Relaxed structures: MgScAl6

Biaxial strain was applied to MgScAl6 in the (001) plane. Positive strain is tensile. The atoms and the rest of the lattice relaxed, so that the only stress is the imposed one.

MgScAl6 (P4/mmm), relaxed in rev-vdW-DF2 (VASP) (doubtful: the k-mesh, or the interpolation on it, may be too coarse):
{"group": "P4/mmm", "cell": {"a": 5.825, "c": 4.106}, "sites": [["Al", "2f", 0, 0.5, 0], ["Al", "4k", 0.2505, 0.2505, 0.5], ["Mg", "1c", 0.5, 0.5, 0], ["Sc", "1a", 0, 0, 0]]}

MgScAl6 (P4/mmm), relaxed in MS-B86bl (VASP) (doubtful: the k-mesh, or the interpolation on it, may be too coarse):
{"group": "P4/mmm", "cell": {"a": 5.852, "c": 4.131}, "sites": [["Al", "2f", 0, 0.5, 0], ["Al", "4k", 0.2507, 0.2507, 0.5], ["Mg", "1c", 0.5, 0.5, 0], ["Sc", "1a", 0, 0, 0]]}

MgScAl6 (P4/mmm), relaxed in revTPSS (VASP) (doubtful: the k-mesh, or the interpolation on it, may be too coarse):
{"group": "P4/mmm", "cell": {"a": 5.798, "c": 4.091}, "sites": [["Al", "2f", 0, 0.5, 0], ["Al", "4k", 0.2505, 0.2505, 0.5], ["Mg", "1c", 0.5, 0.5, 0], ["Sc", "1a", 0, 0, 0]]}

MgScAl6 (P4/mmm), -1% biaxial strain in the (001) plane, relaxed in r2SCAN (VASP) (doubtful: the k-mesh, or the interpolation on it, may be too coarse):
{"group": "P4/mmm", "cell": {"a": 5.736, "c": 4.113}, "sites": [["Al", "2f", 0, 0.5, 0], ["Al", "4k", 0.2511, 0.2511, 0.5], ["Mg", "1c", 0.5, 0.5, 0], ["Sc", "1a", 0, 0, 0]]}

MgScAl6 (P4/mmm), -1% biaxial strain in the (001) plane, relaxed in PBEsol (GPAW) (doubtful: the k-mesh, or the interpolation on it, may be too coarse):
{"group": "P4/mmm", "cell": {"a": 5.744, "c": 4.111}, "sites": [["Al", "2f", 0, 0.5, 0], ["Al", "4k", 0.2502, 0.2502, 0.5], ["Mg", "1c", 0.5, 0.5, 0], ["Sc", "1a", 0, 0, 0]]}

MgScAl6 (P4/mmm), -1% biaxial strain in the (001) plane, relaxed in rev-vdW-DF2 (VASP) (doubtful: the k-mesh, or the interpolation on it, may be too coarse):
{"group": "P4/mmm", "cell": {"a": 5.767, "c": 4.127}, "sites": [["Al", "2f", 0, 0.5, 0], ["Al", "4k", 0.2506, 0.2506, 0.5], ["Mg", "1c", 0.5, 0.5, 0], ["Sc", "1a", 0, 0, 0]]}

MgScAl6 (P4/mmm), -1% biaxial strain in the (001) plane, relaxed in MS-B86bl (VASP) (doubtful: the k-mesh, or the interpolation on it, may be too coarse):
{"group": "P4/mmm", "cell": {"a": 5.793, "c": 4.152}, "sites": [["Al", "2f", 0, 0.5, 0], ["Al", "4k", 0.2508, 0.2508, 0.5], ["Mg", "1c", 0.5, 0.5, 0], ["Sc", "1a", 0, 0, 0]]}

MgScAl6 (P4/mmm), -1% biaxial strain in the (001) plane, relaxed in revTPSS (VASP) (doubtful: the k-mesh, or the interpolation on it, may be too coarse):
{"group": "P4/mmm", "cell": {"a": 5.74, "c": 4.112}, "sites": [["Al", "2f", 0, 0.5, 0], ["Al", "4k", 0.2506, 0.2506, 0.5], ["Mg", "1c", 0.5, 0.5, 0], ["Sc", "1a", 0, 0, 0]]}

MgScAl6 (P4/mmm), -0.5% biaxial strain in the (001) plane, relaxed in r2SCAN (VASP) (doubtful: the k-mesh, or the interpolation on it, may be too coarse):
{"group": "P4/mmm", "cell": {"a": 5.765, "c": 4.103}, "sites": [["Al", "2f", 0, 0.5, 0], ["Al", "4k", 0.2511, 0.2511, 0.5], ["Mg", "1c", 0.5, 0.5, 0], ["Sc", "1a", 0, 0, 0]]}

MgScAl6 (P4/mmm), -0.5% biaxial strain in the (001) plane, relaxed in PBEsol (GPAW) (doubtful: the k-mesh, or the interpolation on it, may be too coarse):
{"group": "P4/mmm", "cell": {"a": 5.773, "c": 4.1}, "sites": [["Al", "2f", 0, 0.5, 0], ["Al", "4k", 0.2502, 0.2502, 0.5], ["Mg", "1c", 0.5, 0.5, 0], ["Sc", "1a", 0, 0, 0]]}

MgScAl6 (P4/mmm), -0.5% biaxial strain in the (001) plane, relaxed in rev-vdW-DF2 (VASP) (doubtful: the k-mesh, or the interpolation on it, may be too coarse):
{"group": "P4/mmm", "cell": {"a": 5.796, "c": 4.116}, "sites": [["Al", "2f", 0, 0.5, 0], ["Al", "4k", 0.2506, 0.2506, 0.5], ["Mg", "1c", 0.5, 0.5, 0], ["Sc", "1a", 0, 0, 0]]}

MgScAl6 (P4/mmm), -0.5% biaxial strain in the (001) plane, relaxed in MS-B86bl (VASP) (doubtful: the k-mesh, or the interpolation on it, may be too coarse):
{"group": "P4/mmm", "cell": {"a": 5.822, "c": 4.141}, "sites": [["Al", "2f", 0, 0.5, 0], ["Al", "4k", 0.2508, 0.2508, 0.5], ["Mg", "1c", 0.5, 0.5, 0], ["Sc", "1a", 0, 0, 0]]}

MgScAl6 (P4/mmm), -0.5% biaxial strain in the (001) plane, relaxed in revTPSS (VASP) (doubtful: the k-mesh, or the interpolation on it, may be too coarse):
{"group": "P4/mmm", "cell": {"a": 5.769, "c": 4.101}, "sites": [["Al", "2f", 0, 0.5, 0], ["Al", "4k", 0.2505, 0.2505, 0.5], ["Mg", "1c", 0.5, 0.5, 0], ["Sc", "1a", 0, 0, 0]]}

MgScAl6 (P4/mmm), +0.5% biaxial strain in the (001) plane, relaxed in r2SCAN (VASP) (doubtful: the k-mesh, or the interpolation on it, may be too coarse):
{"group": "P4/mmm", "cell": {"a": 5.823, "c": 4.084}, "sites": [["Al", "2f", 0, 0.5, 0], ["Al", "4k", 0.2511, 0.2511, 0.5], ["Mg", "1c", 0.5, 0.5, 0], ["Sc", "1a", 0, 0, 0]]}

MgScAl6 (P4/mmm), +0.5% biaxial strain in the (001) plane, relaxed in PBEsol (GPAW) (doubtful: the k-mesh, or the interpolation on it, may be too coarse):
{"group": "P4/mmm", "cell": {"a": 5.831, "c": 4.078}, "sites": [["Al", "2f", 0, 0.5, 0], ["Al", "4k", 0.25, 0.25, 0.5], ["Mg", "1c", 0.5, 0.5, 0], ["Sc", "1a", 0, 0, 0]]}

MgScAl6 (P4/mmm), +0.5% biaxial strain in the (001) plane, relaxed in rev-vdW-DF2 (VASP) (doubtful: the k-mesh, or the interpolation on it, may be too coarse):
{"group": "P4/mmm", "cell": {"a": 5.855, "c": 4.096}, "sites": [["Al", "2f", 0, 0.5, 0], ["Al", "4k", 0.2504, 0.2504, 0.5], ["Mg", "1c", 0.5, 0.5, 0], ["Sc", "1a", 0, 0, 0]]}

MgScAl6 (P4/mmm), +0.5% biaxial strain in the (001) plane, relaxed in MS-B86bl (VASP) (doubtful: the k-mesh, or the interpolation on it, may be too coarse):
{"group": "P4/mmm", "cell": {"a": 5.881, "c": 4.12}, "sites": [["Al", "2f", 0, 0.5, 0], ["Al", "4k", 0.2507, 0.2507, 0.5], ["Mg", "1c", 0.5, 0.5, 0], ["Sc", "1a", 0, 0, 0]]}

MgScAl6 (P4/mmm), +0.5% biaxial strain in the (001) plane, relaxed in revTPSS (VASP) (doubtful: the k-mesh, or the interpolation on it, may be too coarse):
{"group": "P4/mmm", "cell": {"a": 5.827, "c": 4.08}, "sites": [["Al", "2f", 0, 0.5, 0], ["Al", "4k", 0.2504, 0.2504, 0.5], ["Mg", "1c", 0.5, 0.5, 0], ["Sc", "1a", 0, 0, 0]]}

MgScAl6 (P4/mmm), +1% biaxial strain in the (001) plane, relaxed in r2SCAN (VASP) (doubtful: the k-mesh, or the interpolation on it, may be too coarse):
{"group": "P4/mmm", "cell": {"a": 5.852, "c": 4.074}, "sites": [["Al", "2f", 0, 0.5, 0], ["Al", "4k", 0.251, 0.251, 0.5], ["Mg", "1c", 0.5, 0.5, 0], ["Sc", "1a", 0, 0, 0]]}

MgScAl6 (P4/mmm), +1% biaxial strain in the (001) plane, relaxed in PBEsol (GPAW) (doubtful: the k-mesh, or the interpolation on it, may be too coarse):
{"group": "P4/mmm", "cell": {"a": 5.86, "c": 4.067}, "sites": [["Al", "2f", 0, 0.5, 0], ["Al", "4k", 0.2499, 0.2499, 0.5], ["Mg", "1c", 0.5, 0.5, 0], ["Sc", "1a", 0, 0, 0]]}

MgScAl6 (P4/mmm), +1% biaxial strain in the (001) plane, relaxed in rev-vdW-DF2 (VASP) (doubtful: the k-mesh, or the interpolation on it, may be too coarse):
{"group": "P4/mmm", "cell": {"a": 5.884, "c": 4.085}, "sites": [["Al", "2f", 0, 0.5, 0], ["Al", "4k", 0.2503, 0.2503, 0.5], ["Mg", "1c", 0.5, 0.5, 0], ["Sc", "1a", 0, 0, 0]]}

MgScAl6 (P4/mmm), +1% biaxial strain in the (001) plane, relaxed in MS-B86bl (VASP) (doubtful: the k-mesh, or the interpolation on it, may be too coarse):
{"group": "P4/mmm", "cell": {"a": 5.91, "c": 4.109}, "sites": [["Al", "2f", 0, 0.5, 0], ["Al", "4k", 0.2506, 0.2506, 0.5], ["Mg", "1c", 0.5, 0.5, 0], ["Sc", "1a", 0, 0, 0]]}

MgScAl6 (P4/mmm), +1% biaxial strain in the (001) plane, relaxed in revTPSS (VASP) (doubtful: the k-mesh, or the interpolation on it, may be too coarse):
{"group": "P4/mmm", "cell": {"a": 5.856, "c": 4.069}, "sites": [["Al", "2f", 0, 0.5, 0], ["Al", "4k", 0.2503, 0.2503, 0.5], ["Mg", "1c", 0.5, 0.5, 0], ["Sc", "1a", 0, 0, 0]]}

MgScAl6 (P4/mmm), +1% biaxial strain in the (001) plane, other dimensions held, relaxed in r2SCAN (VASP) (doubtful: the k-mesh, or the interpolation on it, may be too coarse):
{"group": "P4/mmm", "cell": {"a": 5.852, "c": 4.093}, "sites": [["Al", "2f", 0, 0.5, 0], ["Al", "4k", 0.251, 0.251, 0.5], ["Mg", "1c", 0.5, 0.5, 0], ["Sc", "1a", 0, 0, 0]]}

MgScAl6 (P4/mmm), +1% biaxial strain in the (001) plane, other dimensions held, relaxed in PBEsol (GPAW) (doubtful: the k-mesh, or the interpolation on it, may be too coarse):
{"group": "P4/mmm", "cell": {"a": 5.86, "c": 4.089}, "sites": [["Al", "2f", 0, 0.5, 0], ["Al", "4k", 0.2499, 0.2499, 0.5], ["Mg", "1c", 0.5, 0.5, 0], ["Sc", "1a", 0, 0, 0]]}

MgScAl6 (P4/mmm), +1% biaxial strain in the (001) plane, other dimensions held, relaxed in rev-vdW-DF2 (VASP) (doubtful: the k-mesh, or the interpolation on it, may be too coarse):
{"group": "P4/mmm", "cell": {"a": 5.884, "c": 4.106}, "sites": [["Al", "2f", 0, 0.5, 0], ["Al", "4k", 0.2503, 0.2503, 0.5], ["Mg", "1c", 0.5, 0.5, 0], ["Sc", "1a", 0, 0, 0]]}

MgScAl6 (P4/mmm), +1% biaxial strain in the (001) plane, other dimensions held, relaxed in MS-B86bl (VASP) (doubtful: the k-mesh, or the interpolation on it, may be too coarse):
{"group": "P4/mmm", "cell": {"a": 5.91, "c": 4.131}, "sites": [["Al", "2f", 0, 0.5, 0], ["Al", "4k", 0.2506, 0.2506, 0.5], ["Mg", "1c", 0.5, 0.5, 0], ["Sc", "1a", 0, 0, 0]]}

MgScAl6 (P4/mmm), +1% biaxial strain in the (001) plane, other dimensions held, relaxed in revTPSS (VASP) (doubtful: the k-mesh, or the interpolation on it, may be too coarse):
{"group": "P4/mmm", "cell": {"a": 5.856, "c": 4.09}, "sites": [["Al", "2f", 0, 0.5, 0], ["Al", "4k", 0.2503, 0.2503, 0.5], ["Mg", "1c", 0.5, 0.5, 0], ["Sc", "1a", 0, 0, 0]]}
